Relaxed structures: Si4CGe3

In Si4CGe3, a fraction x of the Ge atoms was replaced by Sn. Every composition used one cell of 16 atoms with 6 of these sites, and the atoms and the lattice relaxed.

Si4CGe3 (Pmm2), relaxed in r2SCAN (VASP):
{"group": "Pmm2", "cell": {"a": 3.694, "b": 7.454, "c": 5.236}, "sites": [["C", "1d", 0.5, 0.5, 0.7404], ["Ge", "1c", 0.5, 0, 0.75], ["Ge", "2g", 0, 0.2719, 0.2486], ["Si", "1a", 0, 0, 0.0272], ["Si", "1b", 0, 0.5, 0.9333], ["Si", "2h", 0.5, 0.289, 0.526]]}

Si4CGe3 (Pmm2), relaxed in PBEsol (GPAW):
{"group": "Pmm2", "cell": {"a": 3.688, "b": 7.468, "c": 5.243}, "sites": [["C", "1d", 0.5, 0.5, 0.743], ["Ge", "1c", 0.5, 0, 0.7482], ["Ge", "2g", 0, 0.2743, 0.2475], ["Si", "1a", 0, 0, 0.0304], ["Si", "1b", 0, 0.5, 0.9275], ["Si", "2h", 0.5, 0.2904, 0.5279]]}

Si8C2Sn3Ge3 (C2), relaxed in PBEsol (GPAW):
{"group": "C2", "cell": {"a": 7.593, "b": 10.781, "c": 7.717, "beta": 90.1}, "sites": [["C", "2b", 0, 0.3795, 0.5], ["C", "2b", 0, 0.8789, 0.5], ["Ge", "2a", 0, 0.3747, 0], ["Ge", "4c", 0.2486, 0.626, 0.7099], ["Si", "4c", 0.0106, 0.4806, 0.7079], ["Si", "4c", 0.0111, 0.9858, 0.3026], ["Si", "4c", 0.2383, 0.2318, 0.024], ["Si", "4c", 0.2467, 0.7928, 0.5019], ["Sn", "2a", 0, 0.8777, 0], ["Sn", "4c", 0.2491, 0.6276, 0.2663]]}

Si8C2Sn5Ge (Amm2), unstable to distortion according to a learned potential, relaxed in PBEsol (GPAW):
{"group": "Amm2", "cell": {"a": 7.798, "b": 7.787, "c": 11.076}, "sites": [["C", "2b", 0.5, 0, 0.378], ["C", "2b", 0.5, 0, 0.8777], ["Ge", "2a", 0, 0, 0.3736], ["Si", "4c", 0.2934, 0, 0.4753], ["Si", "4c", 0.3034, 0, 0.9809], ["Si", "4d", 0, 0.2381, 0.2375], ["Si", "4e", 0.5, 0.2463, 0.8009], ["Sn", "2a", 0, 0, 0.8763], ["Sn", "8f", 0.2812, 0.2484, 0.6263]]}

Si4CSn3 (Pmm2), relaxed in PBEsol (GPAW):
{"group": "Pmm2", "cell": {"a": 3.91, "b": 7.949, "c": 5.546}, "sites": [["C", "1d", 0.5, 0.5, 0.7424], ["Si", "1a", 0, 0, 0.0451], ["Si", "1b", 0, 0.5, 0.8956], ["Si", "2h", 0.5, 0.3041, 0.5409], ["Sn", "1c", 0.5, 0, 0.7463], ["Sn", "2g", 0, 0.2846, 0.2445]]}
